Relaxed structures: Ba2Au

In Ba2Au, a fraction x of the Ba atoms was replaced by Sr. Every composition used one cell of 12 atoms with 8 of these sites, and the atoms and the lattice relaxed.

Ba2Au (P-3m1), relaxed in MS0 (VASP):
{"group": "P-3m1", "cell": {"a": 4.769, "c": 7.724}, "sites": [["Au", "1a", 0, 0, 0], ["Ba", "2d", "1/3", "2/3", 0.7751]]}

Ba5Sr3Au4 (Cm), relaxed in PBEsol (our DFT code):
{"group": "Cm", "cell": {"a": 15.926, "b": 9.223, "c": 7.277, "beta": 90.46}, "sites": [["Au", "2a", 0.0001, 0.5, 0.9947], ["Au", "2a", 0.4979, 0.5, 0.0041], ["Au", "4b", 0.2511, 0.253, 0.0044], ["Ba", "2a", 0.1671, 0, 0.7685], ["Ba", "4b", 0.0844, 0.2527, 0.2363], ["Ba", "4b", 0.4143, 0.2507, 0.7611], ["Sr", "2a", 0.1677, 0.5, 0.7737], ["Sr", "2a", 0.3329, 0.5, 0.2309], ["Sr", "2a", 0.3346, 0, 0.2245]]}

BaSrAu (P2/m), relaxed in r2SCAN (our DFT code):
{"group": "P2/m", "cell": {"a": 7.424, "b": 4.66, "c": 8.058, "beta": 90.43}, "sites": [["Au", "1a", 0, 0, 0], ["Au", "1f", 0, 0.5, 0.5], ["Ba", "2m", 0.2392, 0, 0.6711], ["Sr", "2n", 0.2249, 0.5, 0.1653]]}

BaSrAu (P2/m), relaxed in PBEsol (our DFT code):
{"group": "P2/m", "cell": {"a": 7.227, "b": 4.592, "c": 7.92, "beta": 91.06}, "sites": [["Au", "1a", 0, 0, 0], ["Au", "1f", 0, 0.5, 0.5], ["Ba", "2m", 0.2402, 0, 0.6729], ["Sr", "2n", 0.2266, 0.5, 0.1676]]}

BaSrAu (P2/m), relaxed in r2SCAN+SOC (our DFT code):
{"group": "P2/m", "cell": {"a": 7.447, "b": 4.648, "c": 8.038, "beta": 90.31}, "sites": [["Au", "1a", 0, 0, 0], ["Au", "1f", 0, 0.5, 0.5], ["Ba", "2m", 0.2373, 0, 0.6705], ["Sr", "2n", 0.2228, 0.5, 0.1652]]}

BaSrAu (P2/m), relaxed in MS0 (VASP):
{"group": "P2/m", "cell": {"a": 7.428, "b": 4.681, "c": 8.098, "beta": 90.52}, "sites": [["Au", "1a", 0, 0, 0], ["Au", "1f", 0, 0.5, 0.5], ["Ba", "2m", 0.2347, 0, 0.6712], ["Sr", "2n", 0.2232, 0.5, 0.166]]}

BaSrAu (P2/m), relaxed in HSE06 (our DFT code):
{"group": "P2/m", "cell": {"a": 7.421, "b": 4.711, "c": 8.134, "beta": 90.65}, "sites": [["Au", "1a", 0, 0, 0], ["Au", "1f", 0, 0.5, 0.5], ["Ba", "2m", 0.239, 0, 0.6721], ["Sr", "2n", 0.2258, 0.5, 0.1658]]}

BaSr7Au4 (P3m1), relaxed in PBEsol (our DFT code):
{"group": "P3m1", "cell": {"a": 9.028, "c": 7.011}, "sites": [["Au", "1a", 0, 0, 0.9938], ["Au", "3d", 0.0039, 0.5019, 0.0047], ["Ba", "1c", "2/3", "1/3", 0.7577], ["Sr", "1b", "1/3", "2/3", 0.2415], ["Sr", "3d", 0.1674, 0.3347, 0.7633], ["Sr", "3d", 0.3291, 0.1645, 0.2343]]}

Sr2Au (P-3m1), relaxed in r2SCAN (our DFT code):
{"group": "P-3m1", "cell": {"a": 4.547, "c": 7.093}, "sites": [["Au", "1a", 0, 0, 0], ["Sr", "2d", "1/3", "2/3", 0.7622]]}

Sr2Au (P-3m1), relaxed in PBEsol (our DFT code):
{"group": "P-3m1", "cell": {"a": 4.489, "c": 6.956}, "sites": [["Au", "1a", 0, 0, 0], ["Sr", "2d", "1/3", "2/3", 0.2381]]}

Sr2Au (P-3m1), relaxed in r2SCAN+SOC (our DFT code):
{"group": "P-3m1", "cell": {"a": 4.542, "c": 7.093}, "sites": [["Au", "1a", 0, 0, 0], ["Sr", "2d", "1/3", "2/3", 0.7639]]}

Sr2Au (P-3m1), relaxed in r2SCAN-L (VASP):
{"group": "P-3m1", "cell": {"a": 4.539, "c": 7.062}, "sites": [["Au", "1a", 0, 0, 0], ["Sr", "2d", "1/3", "2/3", 0.7574]]}

Sr2Au (P-3m1), relaxed in MS0 (VASP):
{"group": "P-3m1", "cell": {"a": 4.577, "c": 7.111}, "sites": [["Au", "1a", 0, 0, 0], ["Sr", "2d", "1/3", "2/3", 0.2355]]}

Sr2Au (P-3m1), relaxed in HSE06 (our DFT code):
{"group": "P-3m1", "cell": {"a": 4.583, "c": 7.118}, "sites": [["Au", "1a", 0, 0, 0], ["Sr", "2d", "1/3", "2/3", 0.7612]]}
